Relaxed structures: Pb6S3SeTe2

In Pb6S3SeTe2, every Pb atom was replaced by Ge or Sn. Each began in the structure of Pb6S3SeTe2, and the atoms and the lattice relaxed within its symmetry.

Pb6S3SeTe2 (C2/m), relaxed in r2SCAN (VASP):
{"group": "C2/m", "cell": {"a": 22.762, "b": 4.379, "c": 7.564, "beta": 109.24}, "sites": [["Pb", "4i", 0.0791, 0, 0.9263], ["Pb", "4i", 0.0805, 0.5, 0.4013], ["Pb", "4i", 0.2441, 0.5, 0.2711], ["S", "2b", 0, 0.5, 0], ["S", "4i", 0.1613, 0, 0.3271], ["Se", "2c", 0, 0, 0.5], ["Te", "4i", 0.1684, 0.5, 0.8334]]}

Pb6S3SeTe2 (C2/m), relaxed in LDA (VASP):
{"group": "C2/m", "cell": {"a": 22.272, "b": 4.287, "c": 7.398, "beta": 109.23}, "sites": [["Pb", "4i", 0.0788, 0, 0.9257], ["Pb", "4i", 0.0807, 0.5, 0.4013], ["Pb", "4i", 0.2444, 0.5, 0.2744], ["S", "2b", 0, 0.5, 0], ["S", "4i", 0.1609, 0, 0.3275], ["Se", "2c", 0, 0, 0.5], ["Te", "4i", 0.1689, 0.5, 0.8342]]}

Pb6S3SeTe2 (C2/m), relaxed in rev-vdW-DF2 (CP2K):
{"group": "C2/m", "cell": {"a": 23.03, "b": 4.433, "c": 7.659, "beta": 109.28}, "sites": [["Pb", "4i", 0.0791, 0, 0.926], ["Pb", "4i", 0.0806, 0.5, 0.4014], ["Pb", "4i", 0.2444, 0.5, 0.2718], ["S", "2b", 0, 0.5, 0], ["S", "4i", 0.1614, 0, 0.3277], ["Se", "2c", 0, 0, 0.5], ["Te", "4i", 0.1684, 0.5, 0.8334]]}

Ge6S3SeTe2 (C2/m), unstable to distortion according to a learned potential, relaxed in LDA (VASP):
{"group": "C2/m", "cell": {"a": 20.353, "b": 3.916, "c": 6.724, "beta": 108.71}, "sites": [["Ge", "4i", 0.079, 0.5, 0.3954], ["Ge", "4i", 0.0793, 0, 0.9297], ["Ge", "4i", 0.241, 0.5, 0.2661], ["S", "2b", 0, 0.5, 0], ["S", "4i", 0.1581, 0, 0.3197], ["Se", "2c", 0, 0, 0.5], ["Te", "4i", 0.1682, 0.5, 0.8302]]}

Ge6S3SeTe2 (C2/m), unstable to distortion according to a learned potential, relaxed in rev-vdW-DF2 (CP2K):
{"group": "C2/m", "cell": {"a": 21.077, "b": 4.044, "c": 6.933, "beta": 108.31}, "sites": [["Ge", "4i", 0.0769, 0.5, 0.392], ["Ge", "4i", 0.0806, 0, 0.9314], ["Ge", "4i", 0.2373, 0.5, 0.258], ["S", "2b", 0, 0.5, 0], ["S", "4i", 0.1563, 0, 0.3132], ["Se", "2c", 0, 0, 0.5], ["Te", "4i", 0.1686, 0.5, 0.8277]]}

Sn6S3SeTe2 (C2/m), relaxed in LDA (VASP):
{"group": "C2/m", "cell": {"a": 21.737, "b": 4.187, "c": 7.167, "beta": 108.66}, "sites": [["S", "2b", 0, 0.5, 0], ["S", "4i", 0.1581, 0, 0.3214], ["Se", "2c", 0, 0, 0.5], ["Sn", "4i", 0.0786, 0, 0.9261], ["Sn", "4i", 0.08, 0.5, 0.399], ["Sn", "4i", 0.2429, 0.5, 0.2741], ["Te", "4i", 0.1693, 0.5, 0.8337]]}

Sn6S3SeTe2 (C2/m), relaxed in rev-vdW-DF2 (CP2K):
{"group": "C2/m", "cell": {"a": 22.486, "b": 4.333, "c": 7.433, "beta": 108.79}, "sites": [["S", "2b", 0, 0.5, 0], ["S", "4i", 0.1589, 0, 0.3211], ["Se", "2c", 0, 0, 0.5], ["Sn", "4i", 0.0792, 0, 0.9267], ["Sn", "4i", 0.0801, 0.5, 0.3991], ["Sn", "4i", 0.2431, 0.5, 0.2688], ["Te", "4i", 0.1688, 0.5, 0.8331]]}

Sn6S3SeTe2 (C2/m), held on the lattice of Pb6S3SeTe2, relaxed in r2SCAN (VASP):
{"group": "C2/m", "cell": {"a": 22.763, "b": 4.379, "c": 7.564, "beta": 109.23}, "sites": [["S", "2b", 0, 0.5, 0], ["S", "4i", 0.1528, 0, 0.294], ["Se", "2c", 0, 0, 0.5], ["Sn", "4i", 0.0736, 0.5, 0.3847], ["Sn", "4i", 0.0818, 0, 0.9272], ["Sn", "4i", 0.2322, 0.5, 0.2451], ["Te", "4i", 0.1695, 0.5, 0.8305]]}

Sn6S3SeTe2 (C2/m), held on the lattice of Pb6S3SeTe2, relaxed in LDA (VASP):
{"group": "C2/m", "cell": {"a": 22.272, "b": 4.287, "c": 7.398, "beta": 109.23}, "sites": [["S", "2b", 0, 0.5, 0], ["S", "4i", 0.1574, 0, 0.3141], ["Se", "2c", 0, 0, 0.5], ["Sn", "4i", 0.0783, 0.5, 0.3953], ["Sn", "4i", 0.0797, 0, 0.9286], ["Sn", "4i", 0.2396, 0.5, 0.2626], ["Te", "4i", 0.169, 0.5, 0.8323]]}

Sn6S3SeTe2 (C2/m), held on the lattice of Pb6S3SeTe2, relaxed in rev-vdW-DF2 (CP2K):
{"group": "C2/m", "cell": {"a": 23.031, "b": 4.433, "c": 7.658, "beta": 109.28}, "sites": [["S", "2b", 0, 0.5, 0], ["S", "4i", 0.1564, 0, 0.3084], ["Se", "2c", 0, 0, 0.5], ["Sn", "4i", 0.0774, 0.5, 0.393], ["Sn", "4i", 0.0807, 0, 0.9295], ["Sn", "4i", 0.2386, 0.5, 0.2551], ["Te", "4i", 0.1691, 0.5, 0.832]]}
